Relaxed structures: GeSi2O6

In GeSi2O6, a fraction x of the Ge atoms was replaced by Sn. Every composition used one cell of 18 atoms with 2 of these sites, and the atoms and the lattice relaxed.

SnGeSi4O12 (C2), relaxed in PBEsol (VASP):
{"group": "C2", "cell": {"a": 14.215, "b": 4.894, "c": 8.987, "beta": 128.49}, "sites": [["Ge", "2a", 0, 0.5321, 0], ["O", "4c", 0.0617, 0.7363, 0.9208], ["O", "4c", 0.0623, 0.2967, 0.4122], ["O", "4c", 0.118, 0.3302, 0.1824], ["O", "4c", 0.124, 0.8115, 0.698], ["O", "4c", 0.2134, 0.9346, 0.4423], ["O", "4c", 0.2148, 0.3914, 0.9298], ["Si", "4c", 0.1695, 0.2516, 0.3974], ["Si", "4c", 0.1698, 0.7067, 0.9044], ["Sn", "2b", 0, 0.0498, 0.5]]}
